Computed properties of InSbSe4 (P-1)

This crystal was built from InSbSe4 (P2/m) by rearranging the In and Sb atoms into a pattern of space group P-1.

Structure relaxed by rVV10 in our DFT code. Also run on that structure: the hybrid HSE06+D3(BJ) (our DFT code) and r2SCAN+D3(BJ) (VASP).

Computing times, on virtual CPUs of a shared AMD EPYC server
Method | k-points | One run
rVV10 (our DFT code) | 5×5×5 | 1.7 min on 8 CPUs
r2SCAN+D3(BJ) (VASP) | 5×5×5 | not given
HSE06+D3(BJ) (our DFT code) | 5×5×5 | 3.9 min on 16 CPUs
HISS (our DFT code) | 5×5×5 | 4.3 min on 16 CPUs
One run is the wall time to compute the 24-atom cell from scratch, at fixed geometry with those k-points, plus any analysis of its bands, orbitals and charges, which differs between methods.

The cell's proportions changed by 28% as it relaxed. HSE06+D3(BJ) tends to make a metal's bands too wide and its moments too large, so a GGA is often nearer to measurement. The density of states is a broadened average over interpolated bands, and can be 20% or more from the value at the Fermi level itself. The geometry comes from the rVV10 functional, which tends to make lattice constants too large, by up to about 3%.

Property | Method and value
Formation energy (eV/atom) | rVV10 gives −0.229
Volume per atom (Å³) | rVV10 gives 27.49
Density of states within 0.4 eV of E_F (states/eV per atom) | rVV10 gives 0.40, HSE06+D3(BJ) gives 0.29, r2SCAN+D3(BJ) gives 0.36

It has no band gap in rVV10, and the states at the Fermi level are mainly Se p. It has none in HSE06+D3(BJ) or HISS either.

data_InSbSe4
_symmetry_space_group_name_H-M 'P-1'
_symmetry_Int_Tables_number 2
_cell_length_a 8.434
_cell_length_b 9.431
_cell_length_c 9.846
_cell_angle_alpha 109.62
_cell_angle_beta 107.32
_cell_angle_gamma 102.41
loop_
_atom_site_label
_atom_site_fract_x
_atom_site_fract_y
_atom_site_fract_z
Se1 0.5541 0.1243 0.3891
Se2 0.7141 0.146 0.1389
Se3 0.0244 0.5998 0.352
Se4 0.2181 0.6483 0.1259
Se5 0.4251 0.4822 0.5844
Se6 0.2932 0.2483 0.9052
Se7 0.0762 0.0262 0.362
Se8 0.1755 0.2235 0.095
In1 0.0515 0.3227 0.3865
In2 0.2031 0.9425 0.1271
Sb1 0.4166 0.1711 0.6052
Sb2 0.68 0.416 0.1123